Monoclinic LaLuO3 from first principles

The starting structure is that of La2O3 (P-3m1), with 1/2 of the La replaced by Lu in one ordered arrangement.

We optimised the atoms and lattice with plane-wave PBE in VASP, keeping the symmetry. We then ran the hybrid HSE06@PBE (GPAW) on the result. For comparison we relaxed it with the machine-learned potential MACE-MPA-0+D3(BJ).

Computing times, on virtual CPUs of a shared server
Method | k-points | One run
PBE (VASP) | 4×7×4 | not given
HSE06@PBE (GPAW) | 3×4×2 | 9.8 min on 4 CPUs
MACE-MPA-0+D3(BJ) | n/a | under 1 s on 1 CPU
One run is the wall time to compute the 10-atom cell from scratch, at fixed geometry with those k-points, plus any analysis of its bands, orbitals and charges, which differs between methods.

PBE (VASP): With the Lu_3 pseudopotential, Lu's bonds to O and F come out up to about 1% shorter than in all-electron runs with the same functional, and volumes up to 4% smaller. In PBE, the conduction edge lies off the points of symmetry and was only roughly located, which at times puts the electron mass 10% or more off.

Band gap (eV): PBE gives 4.00, HSE06@PBE gives 5.89
Formation energy (eV/atom): PBE gives −3.509, MACE-MPA-0+D3(BJ) gives −3.748
Volume per atom (Å³): PBE gives 14.60, MACE-MPA-0+D3(BJ) gives 14.27
Harmonic-mean electron mass (m_e): PBE gives 1.477
Highest TO phonon at Γ (cm⁻¹): PBE gives 540, MACE-MPA-0+D3(BJ) gives 541

In PBE the gap is indirect; the valence edge is mainly O p; the conduction edge is mainly La d and O p. r2SCAN in the program VASP has no result, as it failed a test of convergence.

At 0 K, PBE finds no imaginary vibration at the zone centre, though MACE-MPA-0+D3(BJ) finds almost no stiffness against one strain.

The crystal is monoclinic (P21/m). Its primitive cell in POSCAR format:
LaLuO3
1.0
5.8805 0 -0.0464
0 3.7528 0
-0.0517 0 6.6174
O La Lu
6 2 2
Direct
0.3339 0.75 0.1014
0.6661 0.25 0.8986
0.0247 0.75 0.7106
0.364 0.25 0.5641
0.636 0.75 0.4359
0.9753 0.25 0.2894
0.7569 0.75 0.1053
0.2431 0.25 0.8947
0.7461 0.25 0.5735
0.2539 0.75 0.4265

La has 6 O at 2.31 to 2.57 Å; Lu has 7 O at 2.18 to 2.64 Å.